Relaxed structures: In4GaSb5

A uniaxial stress strained In4GaSb5 along [11-20]. Positive strain is tensile. Indices refer to the conventional cell of the ordered crystal (R3m). On the cubic axes of the simpler crystal in which Ga and In aren't told apart, [11-20] is of the type <110>. The atoms and the rest of the lattice relaxed, so that the only stress is the imposed one.

In4GaSb5 (R3m), -1% uniaxial strain along [11-20], relaxed in PBE (VASP):
{"group": "Cm", "cell": {"a": 8.058, "b": 4.59, "c": 19.161, "beta": 98.29}, "sites": [["Ga", "2a", 0.4998, 0.5, 0.9997], ["In", "2a", 0.1014, 0.5, 0.8061], ["In", "2a", 0.2002, 0, 0.6023], ["In", "2a", 0.2988, 0.5, 0.3985], ["In", "2a", 0.3973, 0, 0.1947], ["Sb", "2a", 0.0478, 0, 0.1422], ["Sb", "2a", 0.1531, 0.5, 0.9576], ["Sb", "2a", 0.2517, 0, 0.7533], ["Sb", "2a", 0.3506, 0.5, 0.5496], ["Sb", "2a", 0.4492, 0, 0.3459]]}

In4GaSb5 (R3m), -0.5% uniaxial strain along [11-20], relaxed in PBE (VASP):
{"group": "Cm", "cell": {"a": 8.044, "b": 4.613, "c": 19.138, "beta": 98.17}, "sites": [["Ga", "2a", 0.4998, 0.5, 0.9997], ["In", "2a", 0.1017, 0.5, 0.806], ["In", "2a", 0.2005, 0, 0.6022], ["In", "2a", 0.2991, 0.5, 0.3984], ["In", "2a", 0.3977, 0, 0.1946], ["Sb", "2a", 0.0476, 0, 0.1423], ["Sb", "2a", 0.1528, 0.5, 0.9577], ["Sb", "2a", 0.2515, 0, 0.7534], ["Sb", "2a", 0.3503, 0.5, 0.5497], ["Sb", "2a", 0.4489, 0, 0.346]]}

In4GaSb5 (R3m), +0.5% uniaxial strain along [11-20], relaxed in PBE (VASP):
{"group": "Cm", "cell": {"a": 8.016, "b": 4.659, "c": 19.092, "beta": 97.92}, "sites": [["Ga", "2a", 0.4999, 0.5, 0.9996], ["In", "2a", 0.1024, 0.5, 0.8058], ["In", "2a", 0.201, 0, 0.602], ["In", "2a", 0.2997, 0.5, 0.3983], ["In", "2a", 0.3984, 0, 0.1945], ["Sb", "2a", 0.0471, 0, 0.1425], ["Sb", "2a", 0.1523, 0.5, 0.9578], ["Sb", "2a", 0.251, 0, 0.7535], ["Sb", "2a", 0.3496, 0.5, 0.5499], ["Sb", "2a", 0.4484, 0, 0.3462]]}

In4GaSb5 (R3m), +1% uniaxial strain along [11-20], relaxed in PBE (VASP):
{"group": "Cm", "cell": {"a": 8.002, "b": 4.682, "c": 19.069, "beta": 97.79}, "sites": [["Ga", "2a", 0.5, 0.5, 0.9996], ["In", "2a", 0.1027, 0.5, 0.8057], ["In", "2a", 0.2012, 0, 0.6019], ["In", "2a", 0.3001, 0.5, 0.3982], ["In", "2a", 0.3987, 0, 0.1944], ["Sb", "2a", 0.0469, 0, 0.1426], ["Sb", "2a", 0.1521, 0.5, 0.9579], ["Sb", "2a", 0.2508, 0, 0.7536], ["Sb", "2a", 0.3493, 0.5, 0.55], ["Sb", "2a", 0.4482, 0, 0.3463]]}

In4GaSb5 (R3m), +1% uniaxial strain along [11-20], other dimensions held, relaxed in PBE (VASP):
{"group": "Cm", "cell": {"a": 8.03, "b": 4.682, "c": 19.115, "beta": 98.05}, "sites": [["Ga", "2a", 0.4999, 0.5, 0.0004], ["In", "2a", 0.1012, 0.5, 0.8056], ["In", "2a", 0.2, 0, 0.6018], ["In", "2a", 0.2989, 0.5, 0.3981], ["In", "2a", 0.3974, 0, 0.1943], ["Sb", "2a", 0.0518, 0.5, 0.6537], ["Sb", "2a", 0.1507, 0, 0.45], ["Sb", "2a", 0.2493, 0.5, 0.2464], ["Sb", "2a", 0.3478, 0, 0.0422], ["Sb", "2a", 0.4529, 0.5, 0.8573]]}
